Relaxed structures: MoPt3Ni3

Films of MoPt3Ni3 with (0001) faces were cut to different thicknesses. Each has the bulk's composition, and bare surfaces. Indices refer to the conventional cell of the ordered crystal (P63/m). The in-plane lattice was held at the bulk's, and all atoms relaxed.

The (0001) surface of MoPt3Ni3 (P63/m), 4.3 Å film, relaxed in r2SCAN:
14
Lattice="7.0561 0 0 -3.5281 6.1108 0 0 0 15.1485" pbc="T T F"
Ni 4.066 0.665 6.487
Pt -0.558 1.596 6.481
Ni 2.071 2.256 6.487
Ni 4.447 3.189 6.487
Pt 2.425 4.829 6.481
Pt -1.867 5.796 6.481
Mo 0 4.074 6.751
Mo 3.528 2.037 8.397
Pt 5.395 0.315 8.668
Pt 1.103 1.281 8.668
Ni -0.919 2.922 8.661
Ni 1.457 3.854 8.661
Pt 4.086 4.515 8.668
Ni -0.538 5.445 8.661

The (0001) surface of MoPt3Ni3 (P63/m), 4.3 Å film, relaxed in PBEsol:
14
Lattice="7.0232 0 0 -3.5116 6.0823 0 0 0 15.1485" pbc="T T F"
Ni 4.041 0.645 6.51
Pt -0.549 1.568 6.484
Ni 2.049 2.261 6.51
Ni 4.445 3.177 6.51
Pt 2.428 4.823 6.484
Pt -1.879 5.774 6.484
Mo 0 4.055 6.729
Mo 3.512 2.027 8.419
Ni -0.933 2.905 8.638
Ni 1.462 3.822 8.638
Ni -0.529 5.438 8.638
Pt 5.391 0.309 8.665
Pt 1.084 1.26 8.665
Pt 4.061 4.514 8.665

The (0001) surface of MoPt3Ni3 (P63/m), 6.4 Å film, relaxed in r2SCAN:
21
Lattice="7.0561 0 0 -3.5281 6.1108 0 0 0 17.2969" pbc="T T F"
Ni 4.037 0.671 6.539
Pt -0.555 1.582 6.456
Ni 2.091 2.279 6.539
Ni 4.456 3.161 6.539
Pt 2.436 4.839 6.456
Pt -1.881 5.801 6.456
Mo 0 4.074 6.66
Pt 5.425 0.292 8.648
Pt 1.069 1.267 8.648
Mo 3.528 2.037 8.648
Ni -0.947 2.955 8.648
Ni 1.442 3.813 8.648
Pt 4.091 4.552 8.648
Ni -0.495 5.453 8.648
Mo 0 4.074 10.637
Ni 4.037 0.671 10.758
Pt -0.555 1.582 10.841
Ni 2.091 2.279 10.758
Ni 4.456 3.161 10.758
Pt 2.436 4.839 10.841
Pt -1.881 5.801 10.841

The (0001) surface of MoPt3Ni3 (P63/m), 6.4 Å film, relaxed in PBEsol:
21
Lattice="7.0232 0 0 -3.5116 6.0823 0 0 0 17.2969" pbc="T T F"
Pt -0.546 1.559 6.467
Pt 2.434 4.83 6.467
Pt -1.888 5.776 6.467
Ni 4.012 0.651 6.555
Ni 2.069 2.282 6.555
Ni 4.453 3.149 6.555
Mo 0 4.055 6.659
Pt 5.409 0.292 8.648
Pt 1.06 1.252 8.648
Mo 3.512 2.027 8.648
Ni -0.951 2.938 8.648
Ni 1.442 3.79 8.648
Pt 4.066 4.539 8.648
Ni -0.492 5.436 8.648
Mo 0 4.055 10.638
Ni 4.012 0.651 10.742
Ni 2.069 2.282 10.742
Ni 4.453 3.149 10.742
Pt -0.546 1.559 10.83
Pt 2.434 4.83 10.83
Pt -1.888 5.776 10.83

The (0001) surface of MoPt3Ni3 (P63/m), 8.6 Å film, relaxed in r2SCAN:
28
Lattice="7.0561 0 0 -3.5281 6.1108 0 0 0 19.4454" pbc="T T F"
Pt -0.56 1.61 6.448
Pt 2.414 4.821 6.448
Pt -1.854 5.791 6.448
Ni 4.058 0.679 6.513
Ni 2.087 2.256 6.513
Ni 4.439 3.175 6.513
Mo 0 4.074 6.704
Pt 5.434 0.294 8.627
Pt 1.065 1.258 8.627
Mo 3.528 2.037 8.585
Pt 4.085 4.56 8.627
Ni -0.958 2.969 8.685
Ni 1.436 3.797 8.685
Ni -0.478 5.456 8.685
Ni 4.006 0.655 10.76
Pt -0.557 1.551 10.818
Ni 2.092 2.314 10.76
Ni 4.486 3.142 10.76
Pt 2.463 4.853 10.818
Pt -1.906 5.817 10.818
Mo 0 4.074 10.86
Mo 3.528 2.037 12.741
Ni -0.911 2.936 12.933
Ni 1.441 3.854 12.933
Ni -0.53 5.431 12.933
Pt 5.382 0.32 12.997
Pt 1.114 1.29 12.997
Pt 4.088 4.501 12.997

The (0001) surface of MoPt3Ni3 (P63/m), 8.6 Å film, relaxed in PBEsol:
28
Lattice="7.0232 0 0 -3.5116 6.0823 0 0 0 19.4454" pbc="T T F"
Ni 4.031 0.657 6.536
Pt -0.55 1.58 6.466
Ni 2.065 2.263 6.536
Ni 4.439 3.162 6.536
Pt 2.418 4.816 6.466
Pt -1.868 5.769 6.466
Mo 0 4.055 6.7
Pt 5.416 0.293 8.636
Pt 1.058 1.246 8.636
Mo 3.512 2.027 8.6
Pt 4.061 4.543 8.636
Ni -0.96 2.952 8.684
Ni 1.435 3.775 8.684
Ni -0.475 5.438 8.684
Ni 3.987 0.644 10.761
Pt -0.55 1.539 10.81
Ni 2.076 2.307 10.761
Ni 4.472 3.131 10.761
Mo 0 4.055 10.845
Pt 2.454 4.837 10.81
Pt -1.904 5.789 10.81
Mo 3.512 2.027 12.746
Ni -0.927 2.92 12.909
Ni 1.446 3.819 12.909
Ni -0.519 5.425 12.909
Pt 5.38 0.314 12.979
Pt 1.093 1.266 12.979
Pt 4.062 4.502 12.979

The (0001) surface of MoPt3Ni3 (P63/m), 10.7 Å film, relaxed in r2SCAN:
35
Lattice="7.0561 0 0 -3.5281 6.1108 0 0 0 21.5939" pbc="T T F"
Pt -0.557 1.598 6.445
Pt 2.423 4.83 6.445
Pt -1.866 5.794 6.445
Ni 4.052 0.678 6.51
Ni 2.089 2.263 6.51
Ni 4.443 3.17 6.51
Mo 0 4.074 6.69
Pt 5.422 0.297 8.623
Pt 1.075 1.266 8.623
Mo 3.528 2.037 8.595
Pt 4.087 4.547 8.623
Ni -0.959 2.962 8.666
Ni 1.442 3.799 8.666
Ni -0.483 5.46 8.666
Ni 3.988 0.652 10.797
Pt -0.555 1.532 10.797
Ni 2.098 2.331 10.797
Ni 4.498 3.128 10.797
Mo 0 4.074 10.797
Pt 2.479 4.864 10.797
Pt -1.924 5.826 10.797
Ni -0.959 2.962 12.927
Ni 1.442 3.799 12.927
Ni -0.483 5.46 12.927
Pt 5.422 0.297 12.971
Pt 1.075 1.266 12.971
Mo 3.528 2.037 12.999
Pt 4.087 4.547 12.971
Mo 0 4.074 14.904
Ni 4.052 0.678 15.084
Pt -0.557 1.598 15.149
Ni 2.089 2.263 15.084
Ni 4.443 3.17 15.084
Pt 2.423 4.83 15.149
Pt -1.866 5.794 15.149

The (0001) surface of MoPt3Ni3 (P63/m), 10.7 Å film, relaxed in PBEsol:
35
Lattice="7.0232 0 0 -3.5116 6.0823 0 0 0 21.5939" pbc="T T F"
Ni 4.026 0.656 6.538
Pt -0.547 1.57 6.467
Ni 2.067 2.268 6.538
Ni 4.442 3.159 6.538
Pt 2.425 4.823 6.467
Pt -1.878 5.771 6.467
Mo 0 4.055 6.691
Pt 5.406 0.296 8.638
Pt 1.065 1.252 8.638
Mo 3.512 2.027 8.61
Pt 4.064 4.534 8.638
Ni -0.962 2.946 8.67
Ni 1.442 3.776 8.67
Ni -0.48 5.443 8.67
Ni 3.968 0.643 10.797
Pt -0.549 1.524 10.797
Ni 2.085 2.324 10.797
Ni 4.482 3.115 10.797
Mo 0 4.055 10.797
Pt 2.466 4.844 10.797
Pt -1.917 5.796 10.797
Ni -0.962 2.946 12.924
Ni 1.442 3.776 12.924
Ni -0.48 5.443 12.924
Pt 5.406 0.296 12.956
Pt 1.065 1.252 12.956
Mo 3.512 2.027 12.983
Pt 4.064 4.534 12.956
Mo 0 4.055 14.903
Ni 4.026 0.656 15.056
Pt -0.547 1.57 15.126
Ni 2.067 2.268 15.056
Ni 4.442 3.159 15.056
Pt 2.425 4.823 15.126
Pt -1.878 5.771 15.126
